Relaxed structures: Co

In pure Co, one Co atom in 27 was replaced by Zn or Sn. All runs used one cell of 27 atoms, in which the atoms and the lattice relaxed.

Zn substituting for Co in Co (Fm-3m), 1 in 27, spin-polarized, relaxed in r2SCAN (VASP):
{"group": "Fm-3m", "cell": {"a": 10.555}, "sites": [["Co", "24e", 0, 0, 0.3333], ["Co", "32f", 0.167, 0.167, 0.333], ["Co", "48h", 0, 0.1689, 0.1689], ["Zn", "4a", 0, 0, 0]]}

Sn substituting for Co in Co (Fm-3m), 1 in 27, spin-polarized, relaxed in r2SCAN (VASP):
{"group": "Fm-3m", "cell": {"a": 10.654}, "sites": [["Co", "24e", 0, 0, 0.3334], ["Co", "32f", 0.1673, 0.1673, 0.3327], ["Co", "48h", 0, 0.172, 0.172], ["Sn", "4a", 0, 0, 0]]}

Sn substituting for Co in Co (Fm-3m), 1 in 27, spin-polarized, relaxed in PBEsol (VASP):
{"group": "Fm-3m", "cell": {"a": 10.483}, "sites": [["Co", "24e", 0, 0, 0.3331], ["Co", "32f", 0.1669, 0.1669, 0.3331], ["Co", "48h", 0, 0.1726, 0.1726], ["Sn", "4a", 0, 0, 0]]}
